Relaxed structures: HfZrNb2N4

Films of HfZrNb2N4 with (11-20) faces were cut to different thicknesses. Each has the bulk's composition, and bare surfaces. The in-plane lattice was held at the bulk's, and all atoms relaxed.

HfZrNb2N4 (P3m1), relaxed in r2SCAN+D3(BJ)-ATM:
{"group": "P3m1", "cell": {"a": 3.057, "c": 11.02}, "sites": [["Hf", "1c", "2/3", "1/3", 0.3769], ["N", "1b", "1/3", "2/3", 0.0011], ["N", "1b", "1/3", "2/3", 0.2468], ["N", "1b", "1/3", "2/3", 0.4964], ["N", "1b", "1/3", "2/3", 0.7554], ["Nb", "1a", 0, 0, 0.1255], ["Nb", "1c", "2/3", "1/3", 0.8753], ["Zr", "1a", 0, 0, 0.6226]]}

The (11-20) surface of HfZrNb2N4 (P3m1), 4.6 Å film, relaxed in r2SCAN:
24
Lattice="11.0433 0 0 0 5.3046 0 0 0 16.0454" pbc="T T F"
Zr 4.054 2.357 6.503
Hf 6.992 4.719 6.542
N 2.688 0.862 6.591
N 5.534 0.874 6.55
N 8.348 0.911 6.597
N 11.039 0.892 6.585
Nb 9.737 2.369 6.663
Nb 1.296 4.702 6.676
Hf 6.896 1.849 8.023
Nb 1.369 1.906 8.023
N 2.753 3.509 8.023
N 5.545 3.533 8.023
N 11.033 3.53 8.023
N 8.283 3.559 8.023
Zr 4.148 5.225 8.023
Nb 9.681 5.172 8.023
N 8.348 0.911 9.448
Nb 9.737 2.369 9.383
Nb 1.296 4.702 9.369
N 2.688 0.862 9.455
N 5.534 0.874 9.495
N 11.039 0.892 9.461
Zr 4.054 2.357 9.542
Hf 6.992 4.719 9.503

The (11-20) surface of HfZrNb2N4 (P3m1), 4.6 Å film, relaxed in PBEsol:
24
Lattice="10.9449 0 0 0 5.2744 0 0 0 16.0454" pbc="T T F"
Zr 4.035 2.373 6.517
Hf 6.912 4.663 6.549
N 2.661 0.883 6.599
N 5.482 0.869 6.554
N 8.279 0.88 6.606
N 10.942 0.888 6.574
Nb 9.637 2.357 6.681
Nb 1.299 4.675 6.693
Hf 6.835 1.832 8.023
Nb 1.358 1.897 8.023
N 2.737 3.481 8.023
N 5.49 3.513 8.023
N 8.201 3.548 8.023
N 10.938 3.509 8.023
Nb 9.595 5.137 8.023
Zr 4.108 5.2 8.023
N 2.661 0.883 9.446
N 8.279 0.88 9.439
Nb 9.637 2.357 9.365
Nb 1.299 4.675 9.353
N 5.482 0.869 9.491
N 10.942 0.888 9.472
Zr 4.035 2.373 9.529
Hf 6.912 4.663 9.496

The (11-20) surface of HfZrNb2N4 (P3m1), 4.6 Å film, relaxed in r2SCAN+D3(BJ)-ATM:
24
Lattice="11.0231 0 0 0 5.2945 0 0 0 16.0454" pbc="T T F"
N 5.524 0.872 6.549
Zr 4.048 2.357 6.502
Hf 6.978 4.705 6.541
N 2.684 0.861 6.589
N 8.333 0.909 6.596
N 11.019 0.89 6.591
Nb 9.718 2.369 6.661
Nb 1.294 4.689 6.673
Hf 6.884 1.843 8.023
Nb 1.367 1.901 8.023
N 2.745 3.508 8.023
N 5.535 3.526 8.023
N 8.271 3.547 8.023
N 11.013 3.524 8.023
Zr 4.14 5.217 8.023
Nb 9.663 5.164 8.023
N 8.333 0.909 9.45
Nb 9.718 2.369 9.385
Nb 1.294 4.689 9.372
N 2.684 0.861 9.456
N 5.524 0.872 9.496
N 11.019 0.89 9.455
Zr 4.048 2.357 9.543
Hf 6.978 4.705 9.504

The (11-20) surface of HfZrNb2N4 (P3m1), 6.1 Å film, relaxed in r2SCAN:
32
Lattice="11.0433 0 0 0 5.3046 0 0 0 17.5682" pbc="T T F"
Zr 4.105 2.357 6.444
N 5.529 0.87 6.541
Hf 6.954 4.692 6.528
N 2.684 0.866 6.598
N 8.356 0.901 6.613
N 11.04 0.892 6.66
Nb 9.716 2.389 6.67
Nb 1.302 4.69 6.683
N 5.542 3.536 7.839
N 2.712 3.539 7.92
N 8.322 3.535 7.933
Hf 6.908 1.822 7.99
Nb 1.378 1.862 8.019
N 11.034 3.535 8.028
Nb 9.665 5.223 8.025
Zr 4.141 5.264 8.018
N 11.034 0.883 9.54
Nb 9.665 2.571 9.543
Nb 1.378 4.514 9.55
N 2.712 0.887 9.648
N 8.322 0.883 9.636
Zr 4.141 2.612 9.551
Hf 6.908 4.474 9.578
N 5.542 0.883 9.729
Nb 1.302 2.037 10.886
N 11.04 3.544 10.908
Nb 9.716 5.041 10.898
Hf 6.954 2.04 11.04
N 2.684 3.518 10.97
N 5.529 3.522 11.027
N 8.356 3.554 10.955
Zr 4.105 5.01 11.124

The (11-20) surface of HfZrNb2N4 (P3m1), 6.1 Å film, relaxed in PBEsol:
32
Lattice="10.9449 0 0 0 5.2744 0 0 0 17.5682" pbc="T T F"
N 5.478 0.869 6.546
Zr 4.071 2.378 6.455
Hf 6.883 4.641 6.524
N 2.663 0.882 6.599
N 8.28 0.878 6.611
N 10.943 0.887 6.647
Nb 9.611 2.38 6.682
Nb 1.316 4.655 6.695
N 2.685 3.524 7.944
N 5.49 3.516 7.87
Hf 6.846 1.811 7.992
Nb 1.365 1.851 8.016
N 8.252 3.509 7.955
N 10.937 3.512 8.031
Zr 4.101 5.232 8.012
Nb 9.583 5.186 8.02
N 10.937 0.875 9.537
Nb 9.583 2.549 9.548
N 2.685 0.887 9.624
N 8.252 0.872 9.613
Zr 4.101 2.595 9.556
Hf 6.846 4.448 9.576
Nb 1.365 4.489 9.552
N 5.49 0.879 9.699
Nb 1.316 2.018 10.873
N 10.943 3.524 10.921
Nb 9.611 5.017 10.886
Hf 6.883 2.004 11.044
N 2.663 3.519 10.97
N 5.478 3.506 11.022
N 8.28 3.515 10.957
Zr 4.071 5.015 11.113

The (11-20) surface of HfZrNb2N4 (P3m1), 6.1 Å film, relaxed in r2SCAN+D3(BJ)-ATM:
32
Lattice="11.0231 0 0 0 5.2945 0 0 0 17.5682" pbc="T T F"
Zr 4.097 2.356 6.445
N 5.518 0.868 6.541
Hf 6.942 4.68 6.527
N 2.679 0.864 6.599
N 8.34 0.9 6.613
N 11.02 0.891 6.661
Nb 9.699 2.389 6.671
Nb 1.299 4.677 6.683
N 5.532 3.529 7.843
N 2.708 3.533 7.923
N 8.306 3.528 7.936
Hf 6.895 1.817 7.991
Nb 1.376 1.856 8.02
N 11.014 3.528 8.031
Nb 9.647 5.215 8.026
Zr 4.134 5.255 8.019
N 11.014 0.881 9.537
Zr 4.134 2.608 9.549
Nb 9.647 2.568 9.542
Nb 1.376 4.503 9.548
N 2.708 0.886 9.645
N 8.306 0.881 9.632
Hf 6.895 4.464 9.577
N 5.532 0.882 9.725
Nb 1.299 2.03 10.886
N 11.02 3.538 10.907
Nb 9.699 5.036 10.897
Hf 6.942 2.033 11.041
N 2.679 3.512 10.969
N 5.518 3.515 11.027
N 8.34 3.547 10.955
Zr 4.097 5.004 11.123

The (11-20) surface of HfZrNb2N4 (P3m1), 7.6 Å film, relaxed in r2SCAN:
40
Lattice="11.0433 0 0 0 5.3046 0 0 0 19.0909" pbc="T T F"
Zr 4.083 2.351 6.426
N 5.533 0.872 6.478
Hf 6.981 4.701 6.504
N 2.657 0.851 6.579
N 8.379 0.917 6.608
N 11.042 0.891 6.705
Nb 9.752 2.411 6.678
Nb 1.266 4.667 6.681
N 5.544 3.535 7.767
N 2.712 3.531 7.941
Nb 1.391 1.841 8.046
Hf 6.887 1.806 7.961
N 8.315 3.541 7.962
Zr 4.154 5.272 7.964
N 11.035 3.53 8.086
Nb 9.656 5.239 8.051
N 2.728 0.896 9.545
N 5.545 0.886 9.545
N 8.299 0.877 9.545
N 11.036 0.883 9.545
Zr 4.167 2.634 9.545
Nb 9.653 2.635 9.545
Nb 1.381 4.436 9.545
Hf 6.894 4.466 9.545
Nb 1.391 1.841 11.045
N 11.035 3.53 11.005
Nb 9.656 5.239 11.04
Hf 6.887 1.806 11.13
N 8.315 3.541 11.129
Zr 4.154 5.272 11.127
N 2.712 3.531 11.15
N 5.544 3.535 11.324
N 11.042 0.891 12.386
Nb 9.752 2.411 12.413
Nb 1.266 4.667 12.41
N 2.657 0.851 12.512
N 8.379 0.917 12.483
N 5.533 0.872 12.613
Hf 6.981 4.701 12.587
Zr 4.083 2.351 12.665

The (11-20) surface of HfZrNb2N4 (P3m1), 7.6 Å film, relaxed in PBEsol:
40
Lattice="10.9449 0 0 0 5.2744 0 0 0 19.0909" pbc="T T F"
Zr 4.048 2.376 6.44
N 5.482 0.869 6.496
Hf 6.909 4.644 6.498
N 2.638 0.879 6.596
N 8.301 0.882 6.619
N 10.942 0.887 6.689
Nb 9.634 2.402 6.691
Nb 1.288 4.636 6.695
N 5.493 3.518 7.827
Nb 1.372 1.833 8.05
Hf 6.829 1.797 7.967
N 2.688 3.516 7.962
N 8.245 3.514 7.98
Zr 4.113 5.24 7.971
N 10.938 3.509 8.087
Nb 9.579 5.202 8.054
N 2.688 0.905 9.545
N 5.494 0.877 9.545
N 8.244 0.858 9.545
N 10.939 0.878 9.545
Zr 4.126 2.625 9.545
Nb 9.572 2.604 9.545
Nb 1.37 4.424 9.545
Hf 6.834 4.424 9.545
Nb 1.372 1.833 11.041
N 10.938 3.509 11.004
Nb 9.579 5.202 11.037
Hf 6.829 1.797 11.124
N 2.688 3.516 11.129
N 8.245 3.514 11.111
Zr 4.113 5.24 11.12
N 5.493 3.518 11.264
N 10.942 0.887 12.402
Nb 9.634 2.402 12.4
Nb 1.288 4.636 12.396
N 2.638 0.879 12.494
N 8.301 0.882 12.472
N 5.482 0.869 12.595
Hf 6.909 4.644 12.593
Zr 4.048 2.376 12.651

The (11-20) surface of HfZrNb2N4 (P3m1), 7.6 Å film, relaxed in r2SCAN+D3(BJ)-ATM:
40
Lattice="11.0231 0 0 0 5.2945 0 0 0 19.0909" pbc="T T F"
Zr 4.074 2.351 6.429
N 5.523 0.871 6.481
Hf 6.969 4.689 6.505
N 2.652 0.85 6.582
N 8.364 0.915 6.61
N 11.021 0.89 6.707
Nb 9.734 2.41 6.68
Nb 1.263 4.655 6.683
N 5.534 3.529 7.774
N 2.708 3.524 7.944
Nb 1.388 1.836 8.049
Hf 6.875 1.801 7.964
N 8.299 3.534 7.966
Zr 4.146 5.263 7.967
N 11.015 3.523 8.089
Nb 9.639 5.23 8.054
N 2.723 0.894 9.545
N 5.535 0.884 9.545
N 8.284 0.876 9.545
N 11.016 0.881 9.545
Zr 4.16 2.631 9.545
Nb 9.635 2.63 9.545
Nb 1.38 4.427 9.545
Hf 6.88 4.454 9.545
Nb 1.388 1.836 11.042
N 11.015 3.523 11.002
Nb 9.639 5.23 11.037
Hf 6.875 1.801 11.127
N 2.708 3.524 11.147
N 8.299 3.534 11.125
Zr 4.146 5.263 11.124
N 5.534 3.529 11.317
N 11.021 0.89 12.383
Nb 9.734 2.41 12.411
Nb 1.263 4.655 12.408
N 2.652 0.85 12.509
N 8.364 0.915 12.481
N 5.523 0.871 12.61
Hf 6.969 4.689 12.586
Zr 4.074 2.351 12.662
